AlAuB4 (P6/mmm)

AlAuB4 was built from MgB2 (P6/mmm) by making a 1 + 1 superlattice of Mg and Au (0001) planes, then replacing Mg by Al.

Method
Structure relaxed by r2SCAN in the program VASP. Also run on that structure: RPA@r2SCAN (VASP). Relaxed separately: PBEsol (VASP) and the machine-learned potential MACE-MPA-0.

Computing times, on virtual CPUs of a shared Intel Xeon server
Method | k-points | One run
r2SCAN (VASP) | 14×14×5 | not given
r2SCAN (GPAW) | 14×14×5 | 2.6 min on 2 CPUs
PBEsol (VASP) | 14×14×5 | not given
mBEEF (VASP) | 14×14×5 | not given
MS2 (GPAW) | 14×14×5 | 2.4 min on 2 CPUs
HSE06 (VASP) | 12×12×4 | not given
RPA@r2SCAN (VASP) | n/a | not given
MACE-MPA-0 | n/a | under 1 s on 1 CPU
One run is the wall time to compute the 6-atom cell from scratch, at fixed geometry with those k-points, plus any analysis of its bands, orbitals and charges, which differs between methods. HSE06 (VASP) takes its exact exchange from every second k-point along each axis. The RPA's time for a cell covers about twenty starts of its program, on the primitive cell and several k-meshes, which count as one run.

A machine-learned potential finds that this structure, once disturbed, distorts and gains at least 190 meV per atom. The RPA's numerical error is about 5 meV per atom in a crystal with a clear gap and 15 in one without, or at times three times that, so it doesn't resolve smaller differences. The density of states is a broadened average over interpolated bands, and can be 20% or more from the value at the Fermi level itself.

Structure
The crystal is hexagonal (P6/mmm). Its primitive cell in extended XYZ format, in Å:
6
Lattice="3.0304 0 0 -1.5152 2.6244 0 0 0 7.2026" pbc="T T T"
B 0 1.75 2.083
B 0 1.75 5.119
B 1.515 0.875 2.083
B 1.515 0.875 5.119
Au 0 0 0
Al 0 0 3.601

Properties
Property | r2SCAN | PBEsol | RPA@r2SCAN | MACE-MPA-0
Formation energy (eV/atom) | 0.261 | 0.237 | 0.245 | 0.281
Volume per atom (Å³) | 9.55 | 9.35 | n/a | 9.27
Density of states at E_F (states/eV per atom) | 0.15 | 0.14 | n/a | n/a
Highest phonon at Γ (cm⁻¹) | n/a | 925 | n/a | 577

It has no band gap in r2SCAN, and the states at the Fermi level are mainly B p and Au d. It has none in HSE06 either.

Stability
At 0 K, PBEsol finds it unstable against strain. In r2SCAN it is unstable against its elements.